LiNbSe3 (C2/m)

This crystal was built from LiNbO3 (R-3c) by relaxing it anew from a structure of space group C2/m, then replacing O by Se.

Structure relaxed by PBEsol in the program Quantum ESPRESSO. Also run on that structure: LAK (VASP). Relaxed separately: the machine-learned potential SevenNet-l3i5.

Computing times, on virtual CPUs of a shared server
Method | k-points | One run
PBEsol (Quantum ESPRESSO) | 6×6×5 | 1.9 min on 8 CPUs
LAK (VASP) | 6×6×5 | not given
SevenNet-l3i5 | n/a | under 1 s on 1 CPU
One run is the wall time to compute the 10-atom cell from scratch, at fixed geometry with those k-points, plus any analysis of its bands, orbitals and charges, which differs between methods.

A machine-learned potential finds that this structure, once disturbed, distorts and gains at least 19 meV per atom. The density of states is a broadened average over interpolated bands, and can be 20% or more from the value at the Fermi level itself. The orbitals' densities at the program's own Fermi level add up to more than the PBEsol density of states. Two such values in three are over 10% too low, and some by half.

The crystal is monoclinic (C2/m). Its primitive cell in extended XYZ format, in Å:
10
Lattice="3.1363 -5.4007 -0.1581 3.1363 5.4007 -0.1581 -1.8073 0 6.3218" pbc="T T T"
Li 2.233 1.872 3.003
Li 2.233 -1.872 3.003
Se 3.385 0 4.558
Se 1.081 0 1.447
Se 0.217 1.756 4.748
Se 4.248 1.756 1.257
Se 4.248 -1.756 1.257
Se 0.217 -1.756 4.748
Nb 3.136 3.597 -0.158
Nb 3.136 -3.597 -0.158

At 0 K, SevenNet-l3i5 finds no imaginary vibration in a supercell of 80 atoms.

Property | Method and value
Formation energy (eV/atom) | PBEsol gives −0.784, SevenNet-l3i5 gives −0.821
Volume per atom (Å³) | PBEsol gives 21.11, SevenNet-l3i5 gives 23.83
Bulk modulus (GPa) | SevenNet-l3i5 gives 22
Density of states at E_F (states/eV per atom) | PBEsol gives 0.18, LAK gives 0.05

It has no band gap in PBEsol, and the states at the Fermi level are mainly Se p and Nb d.